Relaxed structures: Al4PAs3

Biaxial strain was applied to Al4PAs3 in the (001) plane. Positive strain is tensile. The atoms and the rest of the lattice relaxed, so that the only stress is the imposed one.

Al4PAs3 (Pmm2), -0.8% biaxial strain in the (001) plane, relaxed in PBEsol (GPAW):
{"group": "Pmm2", "cell": {"a": 3.953, "b": 7.907, "c": 5.668}, "sites": [["Al", "1c", 0.5, 0, 0.5041], ["Al", "1d", 0.5, 0.5, 0.4875], ["Al", "2g", 0, 0.2566, 0.0043], ["As", "1a", 0, 0, 0.2495], ["As", "2h", 0.5, 0.254, 0.75], ["P", "1b", 0, 0.5, 0.2504]]}

Al4PAs3 (Pmm2), -1.6% biaxial strain in the (001) plane, relaxed in PBEsol (GPAW):
{"group": "Pmm2", "cell": {"a": 3.921, "b": 7.844, "c": 5.712}, "sites": [["Al", "1c", 0.5, 0, 0.5041], ["Al", "1d", 0.5, 0.5, 0.4876], ["Al", "2g", 0, 0.2566, 0.0043], ["As", "1a", 0, 0, 0.2495], ["As", "2h", 0.5, 0.2541, 0.75], ["P", "1b", 0, 0.5, 0.2504]]}

Al4PAs3 (Pmm2), -2.4% biaxial strain in the (001) plane, relaxed in PBEsol (GPAW):
{"group": "Pmm2", "cell": {"a": 3.889, "b": 7.78, "c": 5.756}, "sites": [["Al", "1c", 0.5, 0, 0.5042], ["Al", "1d", 0.5, 0.5, 0.4876], ["Al", "2g", 0, 0.2566, 0.0042], ["As", "1a", 0, 0, 0.2496], ["As", "2h", 0.5, 0.2542, 0.7499], ["P", "1b", 0, 0.5, 0.2503]]}

Al4PAs3 (Pmm2), -2.4% biaxial strain in the (001) plane, other dimensions held, relaxed in PBEsol (GPAW):
{"group": "Pmm2", "cell": {"a": 3.889, "b": 7.78, "c": 5.622}, "sites": [["Al", "1c", 0.5, 0, 0.5042], ["Al", "1d", 0.5, 0.5, 0.4873], ["Al", "2g", 0, 0.2566, 0.0043], ["As", "1a", 0, 0, 0.2493], ["As", "2h", 0.5, 0.2542, 0.7499], ["P", "1b", 0, 0.5, 0.2506]]}
